Computed properties of La12AsPS10 (C2/m)

La12AsPS10 was modelled from La6PS5 (C2/m) by replacing 50% of the P by As in an ordered pattern.

How was it computed?
VASP relaxed the cell in r2SCAN, with PBE PAW potentials (P, S, As, La), a 450 eV cutoff, Gaussian smearing of 0.1 eV. A copy was also relaxed with PBEsol (VASP).

Computing times, on virtual CPUs of a shared Intel Xeon server
Method | k-points | One run
r2SCAN (VASP) | 5×4×4 | 12 min on 16 CPUs
PBEsol (VASP) | 5×4×4 | 4.1 min on 16 CPUs
MVS (VASP) | 5×4×4 | 7 min on 16 CPUs
One run is the wall time to compute the 24-atom cell from scratch, at fixed geometry with those k-points, plus any analysis of its bands, orbitals and charges, which differs between methods.

The formation energy's elemental references include orthorhombic P and the S8 molecule. The density of states is a broadened average over interpolated bands, and can be 20% or more from the value at the Fermi level itself. The k-mesh alone can make changes of about 3% in the density of states, so its trend here is hardly resolved.

What does the calculation predict?
Property | Method and value
Formation energy (eV/atom) | r2SCAN gives −2.370, PBEsol gives −2.143
Volume per atom (Å³) | r2SCAN gives 26.01, PBEsol gives 24.97
Density of states within 0.4 eV of E_F (states/eV per atom) | r2SCAN gives 0.48, PBEsol gives 0.48

It has no band gap in r2SCAN, and the states at the Fermi level are mainly La d and La f. PBEsol in the program GPAW has no result, as it didn't converge within the allowed steps.

What is known of its stability?
At 0 K, the machine-learned potential PET-OMat-S finds no imaginary vibration in a supercell of 48 atoms.

Where are the atoms?
data_La12AsPS10
_symmetry_space_group_name_H-M 'C2/m'
_symmetry_Int_Tables_number 12
_cell_length_a 13.891
_cell_length_b 12.576
_cell_length_c 7.258
_cell_angle_alpha 90
_cell_angle_beta 100.03
_cell_angle_gamma 90
loop_
_atom_site_label
_atom_site_fract_x
_atom_site_fract_y
_atom_site_fract_z
As1 0 0 0
P1 0 0.5 0.5
S1 0.7494 0 0.2472
S2 0 0.1672 0.5
S3 0 0.3333 0
S4 0.2493 0.1659 0.2511
La1 0.3763 0 0.1291
La2 0.1258 0 0.3785
La3 0.374 0.332 0.1256
La4 0.1238 0.3353 0.3756